Relaxed structures: Co5PdNi6

One point defect at a time was put into Co5PdNi6: Co vacancy (site 1 of 3); Co vacancy (site 2 of 3). The perfect cell has 36 atoms. Its lattice was held, and the atoms relaxed.

A neutral Co vacancy (site 1 of 3) in Co5PdNi6 (Cmmm), 36-atom cell, spin-polarized, relaxed in r2SCAN:
{"group": "Cmmm", "cell": {"a": 10.461, "b": 10.483, "c": 7.238}, "sites": [["Co", "4g", 0.1683, 0.5, 0], ["Co", "4h", 0.1789, 0.5, 0.5], ["Co", "4i", 0, 0.3324, 0], ["Co", "8p", 0.167, 0.1678, 0], ["Co", "8q", 0.1758, 0.167, 0.5], ["Ni", "4l", 0, 0.5, 0.2417], ["Ni", "8n", 0, 0.1655, 0.238], ["Ni", "8o", 0.1667, 0, 0.2408], ["Ni", "16r", 0.1695, 0.3336, 0.2439], ["Pd", "2d", 0, 0, 0.5], ["Pd", "4j", 0, 0.3338, 0.5]]}

A neutral Co vacancy (site 1 of 3) in Co5PdNi6 (Cmmm), 36-atom cell, spin-polarized, relaxed in PBEsol:
{"group": "Cmmm", "cell": {"a": 10.437, "b": 10.446, "c": 7.134}, "sites": [["Co", "4g", 0.1673, 0.5, 0], ["Co", "4i", 0, 0.3326, 0], ["Co", "4j", 0, 0.3228, 0.5], ["Co", "8p", 0.1675, 0.1674, 0], ["Co", "8q", 0.1663, 0.1765, 0.5], ["Ni", "4l", 0, 0.5, 0.2424], ["Ni", "8n", 0, 0.168, 0.2411], ["Ni", "8o", 0.1642, 0, 0.2365], ["Ni", "16r", 0.1667, 0.3312, 0.243], ["Pd", "2d", 0, 0, 0.5], ["Pd", "4h", 0.1684, 0.5, 0.5]]}

A neutral Co vacancy (site 2 of 3) in Co5PdNi6 (Cmmm), 36-atom cell, spin-polarized, relaxed in r2SCAN:
{"group": "Amm2", "cell": {"a": 7.238, "b": 10.483, "c": 10.461}, "sites": [["Co", "2a", 0, 0, 0.3311], ["Co", "2a", 0, 0, 0.6679], ["Co", "2b", 0.5, 0, 0.0124], ["Co", "2b", 0.5, 0, 0.6563], ["Co", "4d", 0, 0.1662, 0.1663], ["Co", "4d", 0, 0.1681, 0.4996], ["Co", "4d", 0, 0.1682, 0.8316], ["Co", "4e", 0.5, 0.166, 0.1569], ["Co", "4e", 0.5, 0.1679, 0.5104], ["Ni", "4c", 0.236, 0, 0.8355], ["Ni", "4c", 0.2415, 0, 0.1644], ["Ni", "4c", 0.2436, 0, 0.5014], ["Ni", "8f", 0.2416, 0.1656, 0.0023], ["Ni", "8f", 0.2417, 0.167, 0.3332], ["Ni", "8f", 0.2444, 0.1667, 0.6641], ["Pd", "2b", 0.5, 0, 0.3337], ["Pd", "4e", 0.5, 0.1645, 0.8342]]}

A neutral Co vacancy (site 2 of 3) in Co5PdNi6 (Cmmm), 36-atom cell, spin-polarized, relaxed in PBEsol:
{"group": "Amm2", "cell": {"a": 7.134, "b": 10.437, "c": 10.446}, "sites": [["Co", "2a", 0, 0, 0.3321], ["Co", "2a", 0, 0, 0.6677], ["Co", "2b", 0.5, 0, 0.0113], ["Co", "2b", 0.5, 0, 0.6571], ["Co", "4d", 0, 0.1669, 0.1668], ["Co", "4d", 0, 0.1678, 0.4998], ["Co", "4d", 0, 0.1683, 0.8318], ["Co", "4e", 0.5, 0.1664, 0.1572], ["Co", "4e", 0.5, 0.168, 0.51], ["Ni", "4c", 0.2354, 0, 0.8361], ["Ni", "4c", 0.2398, 0, 0.1635], ["Ni", "4c", 0.2434, 0, 0.5018], ["Ni", "8f", 0.2404, 0.1653, 0.002], ["Ni", "8f", 0.2412, 0.1667, 0.3333], ["Ni", "8f", 0.2432, 0.1664, 0.664], ["Pd", "2b", 0.5, 0, 0.3328], ["Pd", "4e", 0.5, 0.165, 0.8341]]}
